Relaxed structures: VCo4Ga3

The V and Ga atoms of VCo4Ga3 were arranged in different patterns on the sites that they share. All patterns used one cell of 16 atoms with 8 of these sites, and the atoms and the lattice relaxed.

VCo4Ga3 (I4/mmm), spin-polarized, relaxed in r2SCAN:
{"group": "I4/mmm", "cell": {"a": 4.036, "c": 11.447}, "sites": [["Co", "8g", 0, 0.5, 0.1228], ["Ga", "2b", 0, 0, 0.5], ["Ga", "4e", 0, 0, 0.248], ["V", "2a", 0, 0, 0]]}

VCo4Ga3 (Cmmm), Cmmm order with 42% unlike pairs, spin-polarized, relaxed in PBEsol:
{"group": "Cmmm", "cell": {"a": 5.675, "b": 11.481, "c": 5.649}, "sites": [["Co", "8m", 0.25, 0.25, 0.2492], ["Co", "8o", 0.2413, 0.5, 0.2406], ["Ga", "4i", 0, 0.1264, 0], ["Ga", "4j", 0, 0.1231, 0.5], ["Ga", "4j", 0, 0.376, 0.5], ["V", "4i", 0, 0.372, 0]]}

VCo4Ga3 (Cmmm), Cmmm order with 33% unlike pairs, spin-polarized, relaxed in r2SCAN:
{"group": "Cmmm", "cell": {"a": 5.704, "b": 11.367, "c": 2.892}, "sites": [["Co", "8q", 0.2432, 0.1217, 0.5], ["Ga", "2b", 0, 0.5, 0], ["Ga", "4i", 0, 0.2481, 0], ["V", "2a", 0, 0, 0]]}

VCo4Ga3 (Cmmm), Cmmm order with 33% unlike pairs, spin-polarized, relaxed in PBEsol:
{"group": "Cmmm", "cell": {"a": 5.66, "b": 11.269, "c": 2.889}, "sites": [["Co", "8q", 0.2436, 0.1217, 0.5], ["Ga", "2b", 0, 0.5, 0], ["Ga", "4i", 0, 0.2479, 0], ["V", "2a", 0, 0, 0]]}
